Relaxed structures from a DFT study of interstitial Si in GeSe (Pnma)

They can include metastable forms and reference structures, such as a clean host or a free molecule. Learned potentials proposed many of the starting structures, and made any amorphous part.

A periodic cell (Ge24Se24Si, charge +2), relaxed in r2SCAN+rVV10:
49
Lattice="0 -3.7969 -9.0978 0 -11.3908 0 -10.9665 0 -4.5489" pbc="T T T"
Si -9.055 -14.26 -12.583
Se -9.212 -8.52 -11.458
Se -9.058 -12.3 -11.357
Se -9.024 -4.771 -11.291
Ge -6.728 -8.485 -10.784
Ge -6.528 -12.261 -10.656
Ge -6.518 -4.716 -10.6
Se -7.076 -10.353 -9.081
Se -3.789 -12.419 -9.01
Se -3.703 -8.615 -9.017
Se -7.086 -6.656 -9.028
Se -3.835 -4.822 -8.99
Se -7.047 -2.783 -9.009
Ge -0.404 -14.257 -8.635
Ge -9.588 -10.411 -8.602
Ge -9.603 -6.618 -8.566
Ge -9.598 -2.821 -8.596
Ge -4.058 -10.503 -7.327
Ge -3.988 -6.774 -7.267
Ge -4.129 -2.896 -7.329
Se -9.343 -12.3 -6.912
Se -9.393 -8.527 -6.877
Se -9.323 -4.705 -6.89
Se -1.566 -10.495 -6.775
Se -1.532 -6.633 -6.662
Se -1.638 -2.995 -6.551
Ge -6.876 -12.343 -6.387
Ge -6.894 -8.392 -6.405
Ge -6.827 -4.682 -6.351
Ge -1.32 -8.591 -5.057
Ge -1.288 -12.267 -5.004
Se -7.112 -10.39 -4.679
Se -7.128 -6.585 -4.653
Ge -1.382 -4.952 -4.717
Se -7.131 -2.804 -4.657
Se -3.82 -12.408 -4.599
Se -3.868 -8.56 -4.63
Se -3.948 -4.764 -4.587
Ge -9.568 -6.616 -4.052
Ge -9.569 -2.831 -4.018
Ge -4.299 -10.472 -3
Ge -4.254 -6.673 -2.951
Ge -4.252 -2.895 -2.898
Se -1.702 -6.527 -2.519
Se -1.815 -10.415 -2.417
Se -1.701 -2.88 -2.276
Ge -1.575 -0.903 -0.786
Ge -1.415 -8.458 -0.737
Ge -1.283 -4.803 -0.638

A periodic cell (Ge24Se24Si, charge +4), relaxed in r2SCAN+rVV10:
49
Lattice="0 -3.7969 -9.0978 0 -11.3908 0 -10.9665 0 -4.5489" pbc="T T T"
Ge -9.892 -14.356 -13.09
Se -9.347 -12.294 -11.593
Se -9.14 -8.524 -11.578
Se -9.317 -4.762 -11.42
Ge -6.877 -12.28 -10.699
Ge -6.523 -8.439 -10.67
Ge -6.895 -4.668 -10.705
Ge -1.423 -8.711 -9.575
Se -3.956 -12.572 -9.299
Ge -1.303 -5.054 -9.199
Se -7.139 -10.349 -9.071
Se -3.954 -8.623 -9.139
Se -7.269 -2.77 -9.057
Se -7.031 -6.568 -9.011
Se -3.827 -4.813 -9.027
Ge -9.516 -6.556 -8.497
Ge -9.714 -2.866 -8.409
Ge -9.967 -10.394 -8.287
Ge -4.846 -10.654 -7.771
Ge -4.181 -6.761 -7.366
Ge -4.117 -2.877 -7.382
Se -1.557 -6.599 -6.898
Se -9.349 -12.332 -6.775
Se -9.354 -8.415 -6.779
Se -9.206 -4.72 -6.777
Se -1.565 -2.837 -6.77
Se -1.6 -10.421 -6.381
Ge -6.858 -8.435 -6.394
Ge -6.854 -12.358 -6.341
Ge -6.646 -4.686 -6.234
Ge -0.196 -8.334 -5.521
Ge -0.312 -12.461 -5.416
Ge -1.215 -4.714 -5.11
Se -7.35 -10.385 -4.759
Se -7.065 -6.621 -4.599
Se -7.022 -2.777 -4.578
Se -4.105 -8.634 -4.456
Se -3.692 -4.697 -4.464
Se -4.061 -12.219 -4.346
Si -2.672 -10.399 -4.325
Ge -9.586 -6.588 -4.277
Ge -9.503 -2.792 -4.127
Ge -5.472 -10.405 -3.064
Ge -4.103 -6.556 -2.768
Ge -4.002 -2.915 -2.646
Se -1.367 -10.52 -2.441
Se -1.658 -6.694 -2.301
Se -1.52 -2.902 -2.031
Ge -1.477 -8.564 -0.659

A periodic cell (Ge24Se24Si), relaxed in r2SCAN+rVV10:
49
Lattice="0 -3.7969 -9.0978 0 -11.3908 0 -10.9665 0 -4.5489" pbc="T T T"
Ge -9.693 -6.771 -12.982
Ge -10.791 -14.749 -12.79
Se -9.259 -8.696 -11.496
Se -9.408 -4.787 -11.314
Ge -6.83 -8.472 -10.858
Se -9.06 -12.272 -10.766
Ge -6.784 -4.573 -10.839
Ge -6.526 -12.201 -10.507
Se -7.068 -6.514 -9.228
Se -3.734 -8.661 -9.074
Se -3.793 -12.442 -8.998
Se -3.73 -4.838 -9.035
Se -6.922 -2.841 -8.957
Se -6.952 -10.233 -8.941
Ge -9.559 -6.512 -8.697
Ge -9.493 -2.741 -8.733
Ge -9.481 -10.305 -8.641
Ge -4.102 -6.772 -7.397
Ge -4.167 -3 -7.37
Ge -4.017 -10.509 -7.3
Se -9.115 -8.344 -6.958
Se -9.393 -12.224 -6.939
Se -9.364 -4.696 -6.913
Se -1.542 -10.522 -6.751
Se -1.65 -6.728 -6.754
Se -1.65 -2.856 -6.542
Ge -6.897 -4.622 -6.298
Ge -7.017 -12.174 -6.222
Ge -6.576 -8.391 -6.247
Ge -1.284 -8.605 -5.085
Ge -1.338 -12.281 -4.896
Ge -1.418 -4.893 -4.905
Ge -9.619 -6.835 -4.76
Se -3.954 -4.92 -4.7
Se -3.857 -12.4 -4.59
Se -7.119 -6.548 -4.607
Se -7.258 -2.736 -4.599
Se -7.25 -10.177 -4.49
Se -3.826 -8.671 -4.533
Si -9.252 -9.099 -3.841
Ge -4.345 -3.025 -3.002
Ge -4.235 -6.761 -2.913
Ge -4.189 -10.555 -2.834
Se -1.882 -3.086 -2.516
Se -1.693 -10.56 -2.269
Se -1.732 -6.774 -2.283
Ge -1.322 -4.782 -0.71
Ge -1.282 -1.193 -0.702
Ge -1.398 -8.65 -0.649

A periodic cell (Ge24Se24Si, charge +1, atomic moments summing to 0.6 μB), relaxed in r2SCAN+rVV10:
49
Lattice="0 -3.7969 -9.0978 0 -11.3908 0 -10.9665 0 -4.5489" pbc="T T T"
Ge -9.713 -6.814 -13.085
Ge -10.756 -14.78 -12.773
Se -9.295 -8.763 -11.591
Se -9.466 -4.883 -11.337
Ge -6.843 -8.524 -10.922
Ge -6.841 -4.625 -10.909
Se -9.165 -12.39 -10.806
Ge -6.603 -12.272 -10.573
Ge -1.411 -12.359 -9.674
Se -7.108 -6.564 -9.286
Se -3.747 -8.614 -9.053
Se -3.775 -4.813 -9.057
Se -3.836 -12.402 -9.027
Se -6.984 -10.293 -9.026
Se -6.95 -2.895 -9.006
Ge -9.496 -2.803 -8.706
Ge -9.482 -10.34 -8.648
Ge -9.565 -6.586 -8.638
Ge -4.131 -6.746 -7.388
Ge -4.227 -2.95 -7.41
Ge -4.082 -10.48 -7.316
Se -9.097 -8.431 -6.952
Se -9.357 -12.261 -6.944
Se -9.308 -4.75 -6.876
Se -1.6 -10.482 -6.751
Se -1.679 -6.69 -6.719
Se -1.665 -2.865 -6.623
Ge -6.56 -8.457 -6.266
Ge -6.835 -4.641 -6.275
Ge -6.987 -12.219 -6.206
Ge -1.299 -8.584 -5.059
Ge -1.31 -12.265 -4.971
Ge -1.368 -4.856 -4.952
Ge -9.559 -6.693 -4.689
Se -3.819 -12.404 -4.572
Se -7.051 -6.6 -4.619
Se -3.88 -4.833 -4.568
Se -7.252 -2.772 -4.577
Se -7.241 -10.225 -4.505
Se -3.822 -8.613 -4.521
Si -9.244 -9.079 -3.932
Ge -4.188 -10.527 -2.862
Ge -4.211 -6.719 -2.853
Ge -4.226 -2.933 -2.894
Se -1.685 -10.482 -2.252
Se -1.723 -2.981 -2.344
Se -1.705 -6.709 -2.237
Ge -1.392 -1.045 -0.694
Ge -1.291 -4.784 -0.583

A periodic cell (Ge24Se24Si, charge +3, atomic moments summing to 0.5 μB), relaxed in r2SCAN+rVV10:
49
Lattice="0 -3.7969 -9.0978 0 -11.3908 0 -10.9665 0 -4.5489" pbc="T T T"
Ge -9.871 -14.338 -13.063
Se -9.331 -12.264 -11.582
Se -9.169 -8.531 -11.566
Se -9.311 -4.74 -11.388
Ge -6.875 -12.29 -10.706
Ge -6.526 -8.433 -10.67
Ge -6.882 -4.669 -10.682
Ge -1.415 -8.695 -9.583
Se -3.937 -12.575 -9.263
Ge -1.312 -4.977 -9.273
Se -7.124 -10.35 -9.092
Se -3.938 -8.603 -9.139
Se -7.276 -2.773 -9.055
Se -7.042 -6.58 -8.992
Se -3.848 -4.799 -9.042
Ge -9.534 -6.572 -8.464
Ge -9.73 -2.881 -8.401
Ge -10.091 -10.36 -8.275
Ge -4.849 -10.641 -7.775
Ge -4.107 -6.741 -7.363
Ge -4.113 -2.885 -7.371
Se -1.511 -6.598 -6.974
Se -9.363 -12.347 -6.782
Se -9.358 -8.429 -6.75
Se -1.556 -2.847 -6.75
Se -9.23 -4.754 -6.719
Se -1.537 -10.445 -6.434
Ge -6.836 -8.437 -6.38
Ge -6.868 -12.366 -6.339
Ge -6.675 -4.698 -6.21
Ge -0.221 -8.394 -5.477
Ge -0.258 -12.511 -5.383
Ge -1.221 -4.771 -5.142
Se -7.323 -10.398 -4.736
Se -7.07 -6.643 -4.586
Se -7.048 -2.773 -4.571
Se -4.1 -8.611 -4.506
Se -3.697 -4.714 -4.473
Se -4.053 -12.203 -4.388
Si -2.639 -10.374 -4.385
Ge -9.617 -6.549 -4.317
Ge -9.547 -2.761 -4.095
Ge -5.422 -10.423 -3.05
Ge -4.119 -6.563 -2.782
Ge -3.997 -2.88 -2.691
Se -1.405 -10.54 -2.418
Se -1.666 -6.692 -2.299
Se -1.519 -2.902 -2.064
Ge -1.463 -8.552 -0.635

A periodic cell (Ge24Se24Si, charge +1, atomic moments summing to 0.6 μB), relaxed in r2SCAN+rVV10:
49
Lattice="0 -3.7969 -9.0978 0 -11.3908 0 -10.9665 0 -4.5489" pbc="T T T"
Ge -9.598 -6.533 -13.057
Si -9.053 -14.164 -12.523
Se -9.208 -8.457 -11.433
Se -8.955 -12.215 -11.29
Se -8.933 -4.7 -11.263
Ge -6.703 -8.453 -10.759
Ge -6.43 -12.204 -10.593
Ge -6.387 -4.668 -10.538
Se -3.737 -8.689 -9.079
Se -3.744 -12.489 -8.983
Se -7.038 -10.303 -9.026
Se -7.072 -6.626 -9.006
Se -3.745 -4.848 -8.98
Se -6.995 -2.737 -8.95
Ge -0.381 -14.245 -8.571
Ge -9.583 -10.352 -8.612
Ge -9.614 -6.557 -8.611
Ge -9.572 -2.75 -8.635
Ge -4.038 -10.558 -7.34
Ge -3.992 -6.82 -7.321
Ge -4.077 -2.964 -7.278
Se -9.371 -12.242 -6.916
Se -9.415 -8.459 -6.9
Se -9.391 -4.647 -6.922
Se -1.555 -10.546 -6.773
Se -1.557 -6.706 -6.679
Se -1.61 -2.996 -6.509
Ge -6.903 -12.27 -6.382
Ge -6.913 -8.323 -6.402
Ge -6.9 -4.62 -6.376
Ge -1.348 -8.636 -5.061
Ge -1.31 -12.301 -4.955
Se -7.136 -10.319 -4.664
Se -7.186 -6.512 -4.657
Ge -1.473 -4.997 -4.678
Se -4.05 -4.842 -4.71
Se -7.174 -2.746 -4.675
Se -3.854 -12.42 -4.627
Se -3.898 -8.647 -4.63
Ge -9.612 -6.58 -3.988
Ge -4.304 -6.721 -3.021
Ge -4.316 -2.971 -2.984
Ge -4.232 -10.535 -2.943
Se -1.774 -6.623 -2.582
Se -1.837 -3.01 -2.467
Se -1.771 -10.503 -2.378
Ge -1.352 -4.843 -0.786
Ge -1.377 -8.514 -0.72
Ge -1.376 -1.051 -0.736

A periodic cell (Ge24Se24Si), relaxed in r2SCAN+rVV10:
49
Lattice="0 -3.7969 -9.0978 0 -11.3908 0 -10.9665 0 -4.5489" pbc="T T T"
Ge -9.676 -6.519 -13.057
Ge -9.481 -10.369 -12.974
Si -9.153 -14.088 -12.569
Se -9.15 -8.429 -11.396
Se -8.983 -4.648 -11.327
Se -8.857 -12.209 -11.242
Ge -6.631 -8.433 -10.705
Ge -6.358 -12.19 -10.556
Ge -6.332 -4.648 -10.548
Se -3.714 -8.787 -9.075
Se -3.724 -4.879 -9.084
Se -3.629 -12.432 -9.011
Se -7.018 -10.305 -8.974
Se -7.062 -6.592 -8.999
Se -6.988 -2.752 -8.953
Ge -1.193 -11.504 -8.922
Ge -0.473 -13.964 -8.752
Ge -9.584 -2.741 -8.699
Ge -9.596 -10.311 -8.63
Ge -9.62 -6.558 -8.641
Ge -3.975 -6.832 -7.423
Ge -4.154 -10.627 -7.317
Ge -3.993 -2.958 -7.342
Se -9.416 -12.227 -6.964
Se -9.411 -4.646 -6.972
Se -9.444 -8.436 -6.892
Se -1.557 -6.765 -6.736
Se -1.594 -2.979 -6.6
Se -1.659 -10.715 -6.55
Ge -6.953 -12.241 -6.386
Ge -6.946 -8.336 -6.428
Ge -6.917 -4.561 -6.422
Ge -1.358 -8.604 -5.051
Se -4.028 -4.883 -4.785
Se -4.02 -12.543 -4.697
Se -7.184 -10.284 -4.683
Se -3.917 -8.702 -4.691
Se -7.148 -6.487 -4.695
Ge -1.456 -5.028 -4.702
Se -7.246 -2.721 -4.699
Ge -1.465 -12.51 -4.589
Ge -4.254 -6.775 -3.069
Ge -4.205 -10.613 -2.995
Ge -4.307 -3.064 -3.019
Se -1.764 -6.765 -2.652
Se -1.786 -10.635 -2.553
Se -1.845 -3.101 -2.54
Ge -1.326 -5.107 -0.786
Ge -1.294 -0.998 -0.812

A periodic cell (Ge24Se24Si, charge +4), relaxed in HSE06:
49
Lattice="0 -3.7969 -9.0978 0 -11.3908 0 -10.9665 0 -4.5489" pbc="T T T"
Ge -9.876 -14.344 -13.083
Se -9.336 -12.29 -11.581
Se -9.149 -8.525 -11.581
Se -9.331 -4.759 -11.411
Ge -6.861 -12.264 -10.685
Ge -6.536 -8.437 -10.658
Ge -6.912 -4.682 -10.697
Ge -1.428 -8.702 -9.588
Se -3.935 -12.575 -9.304
Se -3.952 -8.611 -9.159
Ge -1.303 -5.062 -9.221
Se -7.132 -10.344 -9.062
Se -7.257 -2.773 -9.054
Se -7.033 -6.563 -9.001
Se -3.82 -4.822 -9.025
Ge -9.515 -6.546 -8.484
Ge -9.688 -2.866 -8.389
Ge -9.965 -10.384 -8.267
Ge -4.816 -10.643 -7.806
Ge -4.167 -6.769 -7.37
Ge -4.1 -2.877 -7.387
Se -1.549 -6.608 -6.925
Se -9.353 -12.326 -6.76
Se -9.356 -8.409 -6.772
Se -9.203 -4.72 -6.763
Se -1.546 -2.851 -6.795
Se -1.598 -10.426 -6.374
Ge -6.86 -8.433 -6.382
Ge -6.86 -12.351 -6.337
Ge -6.662 -4.686 -6.219
Ge -0.216 -8.344 -5.533
Ge -0.328 -12.469 -5.424
Ge -1.223 -4.734 -5.129
Se -7.35 -10.385 -4.75
Se -7.083 -6.625 -4.597
Se -7.054 -2.767 -4.585
Se -4.115 -8.635 -4.458
Se -3.692 -4.706 -4.47
Se -4.077 -12.206 -4.334
Si -2.673 -10.398 -4.334
Ge -9.591 -6.593 -4.259
Ge -9.527 -2.782 -4.118
Ge -5.455 -10.42 -3.06
Ge -4.104 -6.561 -2.769
Ge -4.006 -2.92 -2.649
Se -1.36 -10.515 -2.452
Se -1.664 -6.691 -2.3
Se -1.523 -2.911 -2.049
Ge -1.462 -8.561 -0.671

A periodic cell (Ge24Se24Si, charge +3, net moment 1 μB), relaxed in HSE06:
49
Lattice="0 -3.7969 -9.0978 0 -11.3908 0 -10.9665 0 -4.5489" pbc="T T T"
Ge -9.85 -14.322 -13.059
Se -9.333 -12.263 -11.57
Se -9.18 -8.529 -11.566
Se -9.317 -4.743 -11.385
Ge -6.879 -12.269 -10.695
Ge -6.555 -8.437 -10.663
Ge -6.897 -4.678 -10.67
Ge -1.423 -8.676 -9.597
Se -3.935 -12.571 -9.282
Ge -1.317 -4.954 -9.288
Se -3.944 -8.594 -9.165
Se -7.129 -10.345 -9.074
Se -7.046 -6.574 -8.98
Se -3.843 -4.801 -9.041
Se -7.269 -2.771 -9.049
Ge -9.532 -6.571 -8.442
Ge -9.708 -2.885 -8.371
Ge -10.094 -10.352 -8.267
Ge -4.834 -10.626 -7.814
Ge -4.095 -6.744 -7.371
Ge -4.106 -2.878 -7.379
Se -1.502 -6.597 -7.019
Se -9.364 -12.34 -6.77
Se -1.549 -2.852 -6.773
Se -9.354 -8.437 -6.745
Se -9.223 -4.759 -6.696
Se -1.532 -10.465 -6.415
Ge -6.838 -8.446 -6.368
Ge -6.877 -12.363 -6.329
Ge -6.677 -4.7 -6.2
Ge -0.246 -8.4 -5.496
Ge -0.266 -12.531 -5.385
Ge -1.212 -4.783 -5.167
Se -7.322 -10.399 -4.72
Se -7.069 -6.65 -4.586
Se -7.066 -2.773 -4.572
Se -4.11 -8.621 -4.496
Se -3.688 -4.722 -4.486
Se -4.05 -12.186 -4.376
Si -2.632 -10.371 -4.382
Ge -9.603 -6.551 -4.307
Ge -9.561 -2.761 -4.096
Ge -5.416 -10.431 -3.049
Ge -4.118 -6.567 -2.787
Ge -3.993 -2.901 -2.692
Se -1.396 -10.541 -2.428
Se -1.672 -6.691 -2.297
Se -1.52 -2.892 -2.068
Ge -1.458 -8.559 -0.649

A periodic cell (Ge24Se24Si, charge +2), relaxed in HSE06:
49
Lattice="0 -3.7969 -9.0978 0 -11.3908 0 -10.9665 0 -4.5489" pbc="T T T"
Si -9.067 -14.285 -12.554
Se -9.208 -8.526 -11.452
Se -9.074 -12.327 -11.343
Se -9.01 -4.783 -11.256
Ge -6.74 -8.478 -10.766
Ge -6.553 -12.267 -10.646
Ge -6.528 -4.72 -10.577
Se -7.086 -10.353 -9.073
Se -3.789 -12.426 -9.032
Se -3.687 -8.622 -9.033
Se -7.093 -6.654 -9.003
Se -3.816 -4.828 -8.998
Se -7.047 -2.78 -8.99
Ge -0.422 -14.261 -8.644
Ge -9.58 -10.408 -8.589
Ge -9.609 -6.61 -8.556
Ge -9.585 -2.819 -8.584
Ge -4.146 -2.891 -7.353
Ge -4.06 -10.513 -7.348
Ge -3.982 -6.788 -7.278
Se -9.328 -12.299 -6.905
Se -9.377 -8.519 -6.875
Se -9.309 -4.7 -6.881
Se -1.579 -10.493 -6.777
Se -1.538 -6.634 -6.651
Se -1.664 -2.985 -6.582
Ge -6.871 -12.335 -6.372
Ge -6.889 -8.405 -6.384
Ge -6.819 -4.678 -6.332
Ge -1.33 -8.593 -5.057
Ge -1.302 -12.276 -5.021
Se -7.146 -10.395 -4.667
Ge -1.401 -4.925 -4.732
Se -7.124 -2.795 -4.651
Se -3.811 -12.406 -4.613
Se -3.862 -8.559 -4.646
Se -7.128 -6.584 -4.644
Se -3.952 -4.752 -4.591
Ge -9.566 -6.621 -4.047
Ge -9.547 -2.829 -4.005
Ge -4.283 -10.469 -3.024
Ge -4.234 -6.667 -2.965
Ge -4.238 -2.878 -2.903
Se -1.687 -6.528 -2.554
Se -1.817 -10.413 -2.424
Se -1.689 -2.868 -2.282
Ge -1.586 -0.894 -0.813
Ge -1.41 -8.457 -0.736
Ge -1.277 -4.816 -0.662

A periodic cell (Ge24Se24Si, charge +1, net moment 1 μB), relaxed in HSE06:
49
Lattice="0 -3.7969 -9.0978 0 -11.3908 0 -10.9665 0 -4.5489" pbc="T T T"
Ge -9.704 -6.811 -13.072
Ge -10.749 -14.786 -12.768
Se -9.291 -8.765 -11.585
Se -9.48 -4.889 -11.323
Ge -6.851 -8.53 -10.914
Ge -6.856 -4.619 -10.894
Se -9.168 -12.385 -10.8
Ge -6.631 -12.271 -10.572
Ge -1.416 -12.368 -9.683
Se -7.113 -6.566 -9.286
Se -3.734 -8.616 -9.053
Se -3.761 -4.824 -9.058
Se -3.842 -12.398 -9.04
Se -6.986 -10.292 -9.013
Se -6.945 -2.891 -8.998
Ge -9.488 -2.804 -8.703
Ge -9.478 -10.333 -8.634
Ge -9.56 -6.566 -8.625
Ge -4.127 -6.75 -7.386
Ge -4.211 -2.95 -7.425
Ge -4.09 -10.483 -7.321
Se -9.36 -12.265 -6.955
Se -9.089 -8.415 -6.942
Se -9.316 -4.734 -6.864
Se -1.615 -10.479 -6.755
Se -1.674 -6.675 -6.748
Se -1.66 -2.874 -6.606
Ge -6.576 -8.458 -6.254
Ge -6.847 -4.644 -6.271
Ge -6.998 -12.225 -6.198
Ge -1.311 -8.572 -5.087
Ge -1.295 -12.252 -4.975
Ge -1.366 -4.878 -4.947
Ge -9.562 -6.69 -4.684
Se -3.793 -12.409 -4.579
Se -7.06 -6.599 -4.616
Se -3.874 -4.829 -4.578
Se -7.255 -2.778 -4.567
Se -7.243 -10.223 -4.492
Se -3.818 -8.627 -4.517
Si -9.239 -9.071 -3.924
Ge -4.176 -10.54 -2.865
Ge -4.201 -6.719 -2.869
Ge -4.217 -2.933 -2.905
Se -1.727 -2.985 -2.354
Se -1.685 -10.477 -2.273
Se -1.706 -6.718 -2.244
Ge -1.388 -1.042 -0.714
Ge -1.293 -4.788 -0.597

A periodic cell (Ge24Se24Si), relaxed in HSE06:
49
Lattice="0 -3.7969 -9.0978 0 -11.3908 0 -10.9665 0 -4.5489" pbc="T T T"
Ge -9.695 -6.761 -12.968
Si -9.247 -12.889 -12.924
Ge -10.784 -14.741 -12.775
Se -9.267 -8.682 -11.478
Se -9.421 -4.782 -11.293
Se -9.073 -12.282 -10.751
Ge -6.845 -8.48 -10.848
Ge -6.81 -4.563 -10.842
Ge -6.559 -12.21 -10.501
Se -7.078 -6.504 -9.228
Se -3.732 -8.666 -9.082
Se -3.791 -12.45 -9.004
Se -3.704 -4.831 -9.033
Se -6.963 -10.242 -8.928
Se -6.927 -2.838 -8.947
Ge -9.551 -6.515 -8.69
Ge -9.488 -2.752 -8.718
Ge -9.478 -10.296 -8.623
Ge -4.093 -6.766 -7.416
Ge -4.155 -2.997 -7.371
Ge -4.025 -10.512 -7.315
Se -9.392 -12.228 -6.936
Se -9.088 -8.337 -6.942
Se -9.356 -4.701 -6.905
Se -1.656 -6.724 -6.767
Se -1.56 -10.521 -6.747
Se -1.651 -2.864 -6.544
Ge -6.902 -4.618 -6.287
Ge -7.025 -12.177 -6.208
Ge -6.567 -8.403 -6.227
Ge -1.294 -8.598 -5.104
Ge -1.336 -12.285 -4.908
Ge -1.425 -4.896 -4.915
Ge -9.625 -6.834 -4.767
Se -3.952 -4.928 -4.717
Se -3.842 -12.405 -4.599
Se -7.132 -6.549 -4.605
Se -7.271 -2.733 -4.585
Se -7.249 -10.173 -4.48
Se -3.82 -8.669 -4.546
Ge -4.322 -3.025 -3.028
Ge -4.227 -6.757 -2.927
Ge -4.163 -10.559 -2.848
Se -1.878 -3.102 -2.541
Se -1.683 -10.556 -2.276
Se -1.733 -6.772 -2.295
Ge -1.405 -8.645 -0.651
Ge -1.321 -4.782 -0.722
Ge -1.266 -1.195 -0.713

A periodic cell (Ge24Se24Si, charge +1, net moment 1 μB), relaxed in HSE06:
49
Lattice="0 -3.7969 -9.0978 0 -11.3908 0 -10.9665 0 -4.5489" pbc="T T T"
Ge -9.606 -10.386 -13.08
Ge -9.579 -6.529 -13.035
Si -9.061 -14.176 -12.504
Se -9.204 -8.468 -11.422
Se -8.969 -12.238 -11.273
Se -8.922 -4.702 -11.233
Ge -6.716 -8.453 -10.734
Ge -6.461 -12.219 -10.577
Ge -6.417 -4.676 -10.514
Se -3.711 -8.688 -9.09
Se -3.745 -12.486 -8.999
Se -7.053 -10.308 -9.013
Se -7.085 -6.624 -8.983
Se -3.732 -4.848 -8.98
Se -7 -2.741 -8.932
Ge -0.395 -14.244 -8.577
Ge -9.582 -10.353 -8.604
Ge -9.619 -6.568 -8.599
Ge -9.562 -2.759 -8.622
Ge -4.034 -10.554 -7.358
Ge -3.984 -6.819 -7.338
Ge -4.087 -2.96 -7.304
Se -9.361 -12.245 -6.916
Se -9.398 -8.466 -6.893
Se -9.372 -4.653 -6.922
Se -1.565 -10.538 -6.774
Se -1.567 -6.701 -6.681
Se -1.636 -2.967 -6.529
Ge -6.906 -12.26 -6.367
Ge -6.91 -8.346 -6.387
Ge -6.888 -4.622 -6.358
Ge -1.354 -8.629 -5.065
Ge -1.33 -12.299 -4.965
Se -7.161 -10.323 -4.656
Se -7.187 -6.523 -4.655
Ge -1.486 -4.97 -4.709
Se -4.047 -4.841 -4.719
Se -7.173 -2.739 -4.673
Se -3.845 -12.411 -4.628
Se -3.887 -8.644 -4.648
Ge -4.215 -10.519 -2.959
Ge -4.292 -6.719 -3.039
Ge -4.294 -2.962 -2.997
Se -1.762 -6.622 -2.613
Se -1.818 -3.017 -2.492
Se -1.767 -10.491 -2.374
Ge -1.34 -4.852 -0.809
Ge -1.386 -1.052 -0.755
Ge -1.377 -8.499 -0.714

A periodic cell (Ge24Se24Si), relaxed in HSE06:
49
Lattice="0 -3.7969 -9.0978 0 -11.3908 0 -10.9665 0 -4.5489" pbc="T T T"
Ge -9.47 -10.368 -12.961
Ge -9.658 -6.52 -13.026
Si -9.163 -14.081 -12.561
Se -9.134 -8.437 -11.368
Se -8.967 -4.633 -11.312
Se -8.867 -12.217 -11.221
Ge -6.632 -8.449 -10.69
Ge -6.371 -12.213 -10.536
Ge -6.369 -4.654 -10.534
Se -3.708 -8.776 -9.093
Se -3.7 -4.873 -9.084
Se -3.637 -12.418 -9.014
Se -7.02 -10.311 -8.962
Se -7.062 -6.594 -8.989
Ge -1.238 -11.491 -8.94
Se -6.989 -2.754 -8.93
Ge -0.501 -13.929 -8.77
Ge -9.57 -2.759 -8.675
Ge -9.584 -10.313 -8.618
Ge -9.61 -6.566 -8.63
Ge -3.966 -6.831 -7.434
Ge -3.988 -2.955 -7.353
Ge -4.167 -10.596 -7.334
Se -9.407 -12.235 -6.96
Se -9.402 -4.657 -6.96
Se -9.419 -8.445 -6.889
Se -1.558 -6.779 -6.743
Se -1.688 -10.712 -6.569
Se -1.601 -2.959 -6.621
Ge -6.958 -12.235 -6.366
Ge -6.93 -8.354 -6.415
Ge -6.92 -4.575 -6.407
Ge -1.368 -8.609 -5.055
Se -4.023 -4.885 -4.795
Se -4.021 -12.545 -4.694
Se -7.213 -10.287 -4.673
Se -3.904 -8.715 -4.695
Se -7.149 -6.501 -4.684
Ge -1.464 -5.004 -4.741
Se -7.253 -2.73 -4.695
Ge -1.482 -12.506 -4.612
Ge -4.234 -6.768 -3.087
Ge -4.197 -10.617 -2.997
Ge -4.29 -3.06 -3.027
Se -1.758 -6.756 -2.669
Se -1.78 -10.636 -2.559
Se -1.836 -3.096 -2.574
Ge -1.331 -5.099 -0.809
Ge -1.291 -0.998 -0.832

A periodic cell (Ge24Se24Si, charge +4), relaxed in DD-RSH-CAM:
49
Lattice="0 -3.7969 -9.0978 0 -11.3908 0 -10.9665 0 -4.5489" pbc="T T T"
Ge -9.898 -14.344 -13.087
Se -9.33 -12.289 -11.588
Se -9.14 -8.528 -11.584
Se -9.333 -4.758 -11.41
Ge -6.849 -12.263 -10.685
Ge -6.516 -8.433 -10.661
Ge -6.908 -4.68 -10.694
Ge -1.419 -8.702 -9.588
Se -3.937 -12.577 -9.303
Se -3.95 -8.613 -9.159
Ge -1.294 -5.062 -9.211
Se -7.135 -10.339 -9.061
Se -7.03 -6.562 -8.995
Se -3.822 -4.823 -9.029
Se -7.261 -2.771 -9.049
Ge -9.523 -6.545 -8.485
Ge -9.702 -2.866 -8.387
Ge -9.975 -10.385 -8.272
Ge -4.823 -10.643 -7.795
Ge -4.179 -6.77 -7.369
Ge -4.11 -2.881 -7.383
Se -1.55 -6.613 -6.922
Se -9.353 -12.326 -6.758
Se -9.358 -8.407 -6.77
Se -9.2 -4.72 -6.758
Se -1.546 -2.849 -6.793
Se -1.603 -10.424 -6.38
Ge -6.851 -8.432 -6.389
Ge -6.852 -12.35 -6.341
Ge -6.645 -4.686 -6.219
Ge -0.206 -8.352 -5.528
Ge -0.319 -12.46 -5.422
Ge -1.212 -4.734 -5.127
Se -7.358 -10.384 -4.756
Se -7.076 -6.626 -4.597
Se -7.05 -2.765 -4.583
Se -4.119 -8.633 -4.458
Se -3.689 -4.705 -4.47
Se -4.083 -12.21 -4.338
Si -2.678 -10.399 -4.338
Ge -9.596 -6.594 -4.27
Ge -9.531 -2.782 -4.12
Ge -5.464 -10.42 -3.059
Ge -4.112 -6.562 -2.766
Ge -4.012 -2.918 -2.647
Se -1.364 -10.522 -2.454
Se -1.663 -6.693 -2.305
Se -1.518 -2.906 -2.05
Ge -1.456 -8.564 -0.669
